Relaxed structures: KInTe2

Biaxial strain was applied to KInTe2 in the (110) plane. Positive strain is tensile. The atoms and the rest of the lattice relaxed, so that the only stress is the imposed one.

KInTe2 (I4/mcm), relaxed in PBE (VASP):
{"group": "I4/mcm", "cell": {"a": 8.823, "c": 7.449}, "sites": [["In", "4b", 0, 0.5, 0.25], ["K", "4a", 0, 0, 0.25], ["Te", "8h", 0.174, 0.326, 0.5]]}

KInTe2 (I4/mcm), +1.5% biaxial strain in the (110) plane, relaxed in PBE (VASP):
{"group": "Fmmm", "cell": {"a": 7.56, "b": 12.378, "c": 12.666}, "sites": [["In", "8g", 0.25, 0, 0], ["K", "8f", 0.25, 0.25, 0.25], ["Te", "8h", 0, 0.174, 0.5], ["Te", "8i", 0, 0, 0.1707]]}

KInTe2 (I4/mcm), +3% biaxial strain in the (110) plane, relaxed in PBE (VASP):
{"group": "Fmmm", "cell": {"a": 7.672, "b": 12.288, "c": 12.853}, "sites": [["In", "8g", 0.25, 0, 0], ["K", "8f", 0.25, 0.25, 0.25], ["Te", "8h", 0, 0.1738, 0.5], ["Te", "8i", 0, 0, 0.1673]]}

KInTe2 (I4/mcm), +4.5% biaxial strain in the (110) plane, relaxed in PBE (VASP):
{"group": "Fmmm", "cell": {"a": 7.784, "b": 12.205, "c": 13.04}, "sites": [["In", "8g", 0.2499, 0, 0.5], ["K", "8f", 0.25, 0.25, 0.25], ["Te", "8h", 0, 0.1736, 0.5], ["Te", "8i", 0, 0, 0.164]]}

KInTe2 (I4/mcm), +4.5% biaxial strain in the (110) plane, other dimensions held, relaxed in PBE (VASP):
{"group": "Fmmm", "cell": {"a": 7.784, "b": 12.479, "c": 13.04}, "sites": [["In", "8g", 0.2498, 0, 0.5], ["K", "8f", 0.25, 0.25, 0.25], ["Te", "8h", 0, 0.1704, 0.5], ["Te", "8i", 0, 0, 0.1639]]}
